Hf2VRe3 (P63/mmc)

The starting structure is that of Zr2VRe3 (P6_3/mmc), with Zr replaced by Hf.

Quantum ESPRESSO relaxed the cell in PBE, with GBRV 1.5 ultrasoft PBE pseudopotentials, cutoffs of 45 Ry for the orbitals and 360 Ry for the density, and Gaussian smearing of 0.1 eV. A copy was also relaxed with the machine-learned potential SevenNet-l3i5.

Computing times, on virtual CPUs of a shared server
Method | k-points | One run
PBE (Quantum ESPRESSO) | 7×7×4 | 3 min on 8 CPUs
TPSS (VASP) | 7×7×4 | not given
SevenNet-l3i5 | n/a | under 1 s on 1 CPU
One run is the wall time to compute the 12-atom cell from scratch, at fixed geometry with those k-points, plus any analysis of its bands, orbitals and charges, which differs between methods.

The density of states is a broadened average over interpolated bands, and can be 20% or more from the value at the Fermi level itself.

{"space_group": "P63/mmc (No. 194)", "abc_angstrom": [5.289, 5.289, 8.45], "angles": [90, 90, 120], "sites": [["V", "2a", 0, 0, 0], ["Hf", "4f", 0.3333, 0.6667, 0.0621], ["Re", "6h", 0.3386, 0.1693, 0.25]]}

Formation energy (eV/atom): PBE gives −0.419, SevenNet-l3i5 gives −0.421
Volume per atom (Å³): PBE gives 17.06, SevenNet-l3i5 gives 17.17
Bulk modulus (GPa): SevenNet-l3i5 gives 231
Density of states within 0.4 eV of E_F (states/eV per atom): PBE gives 0.75

It has no band gap in PBE, and the states at the Fermi level are mainly Re d and V d.

At 0 K, SevenNet-l3i5 finds no imaginary vibration in a supercell of 48 atoms.